Trigonal InAl2P2N from first principles

This crystal was derived from InAl2P2As (P3m1; itself made from AlP by substitution) by replacing As by N.

How was it computed?
We optimised the atoms and lattice with plane-wave PBEsol in VASP, keeping the symmetry. For comparison we relaxed it with the machine-learned potential PET-MAD-S 1.6 and r2SCAN+D3(BJ)-ATM (our DFT code).

Computing times, on virtual CPUs of a shared Intel Xeon (Granite Rapids) server
Method | k-points | One run
PBEsol (VASP) | 7×7×3 | not given
r2SCAN+D3(BJ)-ATM (our DFT code) | 7×7×3 | 28 s on 1 CPU
HSE06 (our DFT code) | 4×4×2 | 40 s on 1 CPU
PET-MAD-S 1.6 | n/a | under 1 s on 1 CPU
One run is the wall time to compute the 6-atom cell from scratch, at fixed geometry with those k-points, plus any analysis of its bands, orbitals and charges, which differs between methods.

The formation energy's elemental references include orthorhombic P.

Where are the atoms?
data_InAl2P2N
_symmetry_space_group_name_H-M 'P3m1'
_symmetry_Int_Tables_number 156
_cell_length_a 3.691
_cell_length_b 3.691
_cell_length_c 9.386
_cell_angle_alpha 90
_cell_angle_beta 90
_cell_angle_gamma 120
loop_
_atom_site_label
_atom_site_fract_x
_atom_site_fract_y
_atom_site_fract_z
Al1 0 0 0.9808
Al2 0.6667 0.3333 0.3261
P1 0 0 0.2323
P2 0.6667 0.3333 0.5756
N1 0.3333 0.6667 0.9337
In1 0.3333 0.6667 0.7015

In has 1 N at 2.18 and 3 P at 2.44 Å.

What does the calculation predict?
Property | PBEsol | PET-MAD-S 1.6 | r2SCAN+D3(BJ)-ATM
Formation energy (eV/atom) | −0.272 | −0.386 | −0.381
Volume per atom (Å³) | 18.46 | 18.61 | 18.42
Highest TO phonon at Γ (cm⁻¹) | 526 | 553 | 548

It has no band gap in PBEsol.

What is known of its stability?
At 0 K, r2SCAN+D3(BJ)-ATM finds no imaginary vibration at the zone centre.